Relaxed structures: Pb2SeTe

In Pb2SeTe, every Pb atom was replaced by Ge or Sn. Each began in the structure of Pb2SeTe, and the atoms and the lattice relaxed within its symmetry.

Ge2SeTe (R-3m), unstable to distortion according to a learned potential, relaxed in PBE (VASP):
{"group": "R-3m", "cell": {"a": 4.131, "c": 40.388}, "sites": [["Ge", "3a", 0, 0, 0], ["Ge", "3b", 0, 0, 0.5], ["Ge", "6c", 0, 0, 0.2448], ["Se", "6c", 0, 0, 0.1275], ["Te", "6c", 0, 0, 0.3776]]}

Sn2SeTe (R-3m), relaxed in PBE (VASP):
{"group": "R-3m", "cell": {"a": 4.409, "c": 43.075}, "sites": [["Se", "6c", 0, 0, 0.1275], ["Sn", "3a", 0, 0, 0], ["Sn", "3b", 0, 0, 0.5], ["Sn", "6c", 0, 0, 0.2447], ["Te", "6c", 0, 0, 0.3776]]}

Sn2SeTe (R-3m), held on the lattice of Pb2SeTe, relaxed in PBE (VASP):
{"group": "R-3m", "cell": {"a": 4.518, "c": 44.279}, "sites": [["Se", "6c", 0, 0, 0.1273], ["Sn", "3a", 0, 0, 0], ["Sn", "3b", 0, 0, 0.5], ["Sn", "6c", 0, 0, 0.2449], ["Te", "6c", 0, 0, 0.3774]]}
